Relaxed structures: K2TiF6

Shear strain was applied to K2TiF6 between [11-20] and [1-100]. The strain is the decrease of the right angle between them, in hundredths of a radian. Only the atoms relaxed in the strained cells.

K2TiF6 (P-3m1), relaxed in PBE (CP2K):
{"group": "P-3m1", "cell": {"a": 5.831, "c": 4.769}, "sites": [["F", "6i", 0.1553, 0.3106, 0.2211], ["K", "2d", "1/3", "2/3", 0.6982], ["Ti", "1a", 0, 0, 0]]}

K2TiF6 (P-3m1), +1.5% shear strain between [11-20] and [1-100], relaxed in PBEsol (our DFT code):
{"group": "P-1", "cell": {"a": 4.641, "b": 5.674, "c": 5.711, "alpha": 119.35, "beta": 90.0, "gamma": 90.0}, "sites": [["F", "2i", 0.2244, 0.8413, 0.1576], ["F", "2i", 0.2252, 0.3142, 0.1559], ["F", "2i", 0.2259, 0.8445, 0.6879], ["K", "2i", 0.301, 0.3334, 0.6662], ["Ti", "1a", 0, 0, 0]]}

K2TiF6 (P-3m1), +1.5% shear strain between [11-20] and [1-100], relaxed in PBE (CP2K):
{"group": "P-1", "cell": {"a": 4.771, "b": 5.794, "c": 5.832, "alpha": 119.35, "beta": 90.0, "gamma": 90.0}, "sites": [["F", "2i", 0.2207, 0.3108, 0.153], ["F", "2i", 0.221, 0.8457, 0.691], ["F", "2i", 0.2211, 0.8439, 0.1561], ["K", "2i", 0.3017, 0.3334, 0.6664], ["Ti", "1a", 0, 0, 0]]}

K2TiF6 (P-3m1), +3% shear strain between [11-20] and [1-100], relaxed in PBEsol (our DFT code):
{"group": "P-1", "cell": {"a": 4.641, "b": 5.637, "c": 5.712, "alpha": 118.71, "beta": 90.0, "gamma": 90.0}, "sites": [["F", "2i", 0.2236, 0.8396, 0.1582], ["F", "2i", 0.2253, 0.3141, 0.1547], ["F", "2i", 0.2266, 0.846, 0.69], ["K", "2i", 0.301, 0.3334, 0.6659], ["Ti", "1a", 0, 0, 0]]}

K2TiF6 (P-3m1), +3% shear strain between [11-20] and [1-100], relaxed in PBE (CP2K):
{"group": "P-1", "cell": {"a": 4.771, "b": 5.756, "c": 5.832, "alpha": 118.71, "beta": 90.0, "gamma": 90.0}, "sites": [["F", "2i", 0.2201, 0.8424, 0.1571], ["F", "2i", 0.2202, 0.3111, 0.1528], ["F", "2i", 0.2226, 0.8477, 0.6937], ["K", "2i", 0.3019, 0.3334, 0.6662], ["Ti", "1a", 0, 0, 0]]}

K2TiF6 (P-3m1), +4.5% shear strain between [11-20] and [1-100], relaxed in PBEsol (our DFT code):
{"group": "P-1", "cell": {"a": 4.641, "b": 5.6, "c": 5.712, "alpha": 118.05, "beta": 90.0, "gamma": 90.0}, "sites": [["F", "2i", 0.2227, 0.8379, 0.1589], ["F", "2i", 0.2255, 0.3139, 0.1535], ["F", "2i", 0.2273, 0.8474, 0.6921], ["K", "2i", 0.3012, 0.3336, 0.6656], ["Ti", "1a", 0, 0, 0]]}

K2TiF6 (P-3m1), +4.5% shear strain between [11-20] and [1-100], relaxed in r2SCAN (our DFT code):
{"group": "P-1", "cell": {"a": 4.603, "b": 5.59, "c": 5.702, "alpha": 118.05, "beta": 90.0, "gamma": 90.0}, "sites": [["F", "2i", 0.2251, 0.8376, 0.1589], ["F", "2i", 0.2269, 0.3149, 0.1536], ["F", "2i", 0.2278, 0.8469, 0.6905], ["K", "2i", 0.2999, 0.3335, 0.6643], ["Ti", "1a", 0, 0, 0]]}

K2TiF6 (P-3m1), +4.5% shear strain between [11-20] and [1-100], relaxed in PBE (CP2K):
{"group": "P-1", "cell": {"a": 4.771, "b": 5.718, "c": 5.833, "alpha": 118.05, "beta": 90.0, "gamma": 90.0}, "sites": [["F", "2i", 0.2202, 0.8434, 0.1596], ["F", "2i", 0.2212, 0.3106, 0.1477], ["F", "2i", 0.2215, 0.8459, 0.6947], ["K", "2i", 0.302, 0.3332, 0.6658], ["Ti", "1a", 0, 0, 0]]}
